Relaxed structures: TiO2

The amount of Nb in TiO2 was varied, by putting it in place of one Ti atom in cells of 24 and 12 atoms. In each cell the atoms and the lattice relaxed.

Nb substituting for Ti in TiO2 (Pbcn), 12.5% Nb, spin-polarized, relaxed in PBE (VASP):
24
Lattice="-4.6025 0 -4.9632 4.6274 0 -4.9863 4.6149 -5.594 -0.0115" pbc="T T T"
Ti 0.022 -0.979 -8.706
Ti 2.359 -3.784 -8.641
O 5.69 -4.906 -7.888
O 1.278 -2.118 -7.883
O -1.035 -0.672 -7.062
O 3.386 -3.486 -7.047
Ti 4.685 -4.629 -6.224
Ti 2.323 -1.822 -6.224
O 1.26 -3.486 -5.402
O 5.893 -3.472 -5.391
O -3.548 -0.672 -5.364
O 1.06 -0.678 -5.399
O 3.571 -4.927 -4.587
O 8.186 -4.906 -4.584
O -1.232 -2.127 -4.558
O 3.368 -2.118 -4.565
Ti 2.287 -3.784 -3.808
Ti 0.009 -0.896 -3.731
O 5.678 -4.927 -2.898
O 1.251 -2.127 -2.904
O 3.356 -3.472 -2.094
O -1.042 -0.678 -2.064
Ti 4.564 -4.629 -1.261
Nb 2.311 -1.833 -1.249

Nb substituting for Ti in TiO2 (Pbcn), 25% Nb, spin-polarized, relaxed in PBE (VASP):
12
Lattice="-4.6452 0 0.0337 0.0362 0 -5.0096 0 -5.6131 0" pbc="T T T"
O -1.032 -4.928 -4.599
O -1.228 -2.13 -4.573
Ti 0.027 -0.885 -3.757
Ti -2.295 -3.808 -3.74
O -3.559 -4.928 -2.881
O -3.363 -2.13 -2.908
O -1.255 -3.495 -2.074
O -1.039 -0.686 -2.082
Ti 0.009 -4.659 -1.252
Nb -2.314 -1.848 -1.236
O -3.373 -3.495 -0.397
O -3.588 -0.686 -0.389
